K2AgI3 (P-3m1)

This crystal was derived from K2AgCl3 (P-3m1; itself made from KCl by substitution) by replacing Cl by I.

How was it computed?
VASP relaxed the cell in PBEsol, with PBE PAW potentials (K_sv, Ag, I), a 450 eV cutoff, Gaussian smearing of 0.02 eV. That geometry also served for the hybrid PBE0 (PySCF). A copy was also relaxed with the machine-learned potential PET-MAD-S 1.6.

Computing times, on virtual CPUs of a shared Intel Xeon server
Method | k-points | One run
PBEsol (VASP) | 6×6×2 | not given
r2SCAN (GPAW) | 6×6×2 | 4.6 min on 6 CPUs
PBE0 (PySCF) | 4×4×1 | not given
PET-MAD-S 1.6 | n/a | under 1 s on 1 CPU
One run is the wall time to compute the 6-atom cell from scratch, at fixed geometry with those k-points, plus any analysis of its bands, orbitals and charges, which differs between methods.

A machine-learned potential finds that this structure, once disturbed, distorts and gains at least 46 meV per atom. Spin-orbit coupling is left out of the properties listed below, though the crystal holds I. The formation energy's elemental references include the I2 molecule.

Where are the atoms?
data_K2AgI3
_symmetry_space_group_name_H-M 'P-3m1'
_symmetry_Int_Tables_number 164
_cell_length_a 4.625
_cell_length_b 4.625
_cell_length_c 11.786
_cell_angle_alpha 90
_cell_angle_beta 90
_cell_angle_gamma 120
loop_
_atom_site_label
_atom_site_fract_x
_atom_site_fract_y
_atom_site_fract_z
I1 0 0 0.5
I2 0.6667 0.3333 0.1287
K1 0.3333 0.6667 0.3153
Ag1 0 0 0

What is known of its stability?
At 0 K, PBEsol finds no imaginary vibration at the zone centre.

What does the calculation predict?
Method | Band gap (eV) | Formation energy (eV/atom) | Volume per atom (Å³) | Mean static permittivity
PBEsol | 2.40 | −1.144 | 36.39 | 8.6
PBE0 | 4.05 | n/a | n/a | n/a
PET-MAD-S 1.6 | n/a | −1.325 | 38.02 | n/a

In PBEsol the gap is nearly direct; the valence edge is mainly I p and Ag d; the conduction edge is mainly Ag s and I s. G0W0@LDA in the program ABINIT has no result, as it failed a test of convergence.